Magnetic moments of TlCrSiO4 (P213)

The starting structure is that of NaAlSiO4 (P213), with Al replaced by Cr, and Na replaced by Tl.

Method
VASP relaxed the atoms and the lattice in PBE+U, with PBE PAW potentials (O, Si, Cr_pv, Tl_d), a 520 eV cutoff, Gaussian smearing of 0.05 eV, U = 3.7 eV on Cr d and 3×3×3 k-points along the computed cell's own vectors. r2SCAN was run once at that geometry, with no U, from the same starting spins. Its potential for Cr has the 3p shell in the core. The spins are collinear and spin–orbit coupling is left out, so no moment has an orbital part. An atom's moment is the part within a sphere round it, so the atoms' moments needn't add up to the cell's. In a test, such moments on V to Ni lay typically 0.2 to 0.4 μB from measured ordered moments. In a test, a search of spin orders like the one below ended with antiparallel spins for three in four known antiferromagnets, and with parallel ones for seven in eight ferromagnets.

Computing times, on virtual CPUs of a shared server
Method | k-points | Work | Runs | Total CPU time
PBE+U (VASP) | 3×3×3 | 1 cell of 28 atoms, relaxed | 4 | 78 min
r2SCAN (VASP) | 3×3×3 | 1 cell of 28 atoms, fixed geometry | 1 | 26 min
A total includes any relaxation, mostly from another method's geometry, and further runs for band edges, spin states, other properties or references, whose cells and meshes can differ.

A machine-learned potential finds that the relaxed structure, once disturbed, distorts and gains about 14 meV per atom or more. The PBE+U formation energy is against the pure elements, each relaxed by the same method but with no U on Cr. It includes the fitted corrections of Wang et al. (2021) that the Materials Project uses: −0.687 eV for each O and −1.999 eV for each Cr. In a test on known compounds, such values lay typically 0.05 eV per atom from measured enthalpies, and over 0.18 in one case of ten. It doesn't show whether the crystal is stable against other compounds.

Structure
The crystal is cubic (P213). Its 28-atom cell in extended XYZ format, in Å:
28
Lattice="7.9668 0 0 0 7.9668 0 0 0 7.9668" pbc="T T T"
O 7.056 2.732 4.478
O 3.073 1.252 3.489
O 0.911 6.715 7.473
O 1.252 3.489 3.073
O 7.473 0.911 6.715
O 3.489 3.073 1.252
O 2.732 4.478 7.056
O 4.478 7.056 2.732
O 6.715 7.473 0.911
O 5.235 0.494 4.894
O 0.494 4.894 5.235
O 4.894 5.235 0.494
O 0.983 0.983 0.983
O 3 6.984 4.967
O 4.967 3 6.984
O 6.984 4.967 3
Si 7.936 4.014 3.952
Si 4.014 3.952 7.936
Si 3.952 7.936 4.014
Si 0.031 0.031 0.031
Cr 5.882 6.068 1.899
Cr 6.068 1.899 5.882
Cr 1.899 5.882 6.068
Cr 2.084 2.084 2.084
Tl 1.911 2.073 5.894
Tl 2.073 5.894 1.911
Tl 5.894 1.911 2.073
Tl 6.056 6.056 6.056

Spin moments in μB, in the same order of atoms:
PBE+U: 0.01 0.01 0.01 0.01 0.01 0.01 0.01 0.01 0.01 0.01 0.01 0.01 −0.01 −0.01 −0.01 −0.01 0.01 0.01 0.01 0.01 2.83 2.83 2.83 2.83 0.00 0.00 0.00 0.00
r2SCAN: 0.03 0.03 0.03 0.03 0.03 0.03 0.03 0.03 0.03 0.03 0.03 0.03 0.00 0.00 0.00 0.00 0.01 0.01 0.01 0.01 2.75 2.75 2.75 2.75 0.00 0.00 0.00 0.00

Results
Net spin moment of the 28-atom cell: PBE+U gives 12.00 μB, r2SCAN gives 12.00 μB
Formation energy: PBE+U gives −2.256 eV/atom
Volume: PBE+U gives 18.06 Å³ per atom

In PBE+U the state given has parallel spins, and a gap at the computed k-points. Its spins started with sizes of 4 μB on Cr. The crystal was first relaxed from a start with parallel spins, and two other patterns of signs were then tried at that geometry. The first state is the one given. The nearest other had antiparallel spins that don't cancel, with a net moment of 6.00 μB for this cell, and lay 5 meV per atom of Cr above it. So small a difference leaves the true order open. The relaxation kept the symmetry of the atoms and their starting spins. Any distortions of under 0.02 Å were then averaged out.